Relaxed structures: CdTiO3

In CdTiO3, a fraction x of the Ti atoms was replaced by Sn. Every composition used one cell of 10 atoms with 2 of these sites, and the atoms and the lattice relaxed.

Cd2TiSnO6 (R3), relaxed in LDA (CP2K):
{"group": "R3", "cell": {"a": 5.327, "c": 14.726}, "sites": [["Cd", "3a", 0, 0, 0.367], ["Cd", "3a", 0, 0, 0.6351], ["O", "9b", 0.0285, 0.302, 0.7576], ["O", "9b", 0.0533, 0.7138, 0.9083], ["Sn", "3a", 0, 0, 0.1504], ["Ti", "3a", 0, 0, 0.8499]]}
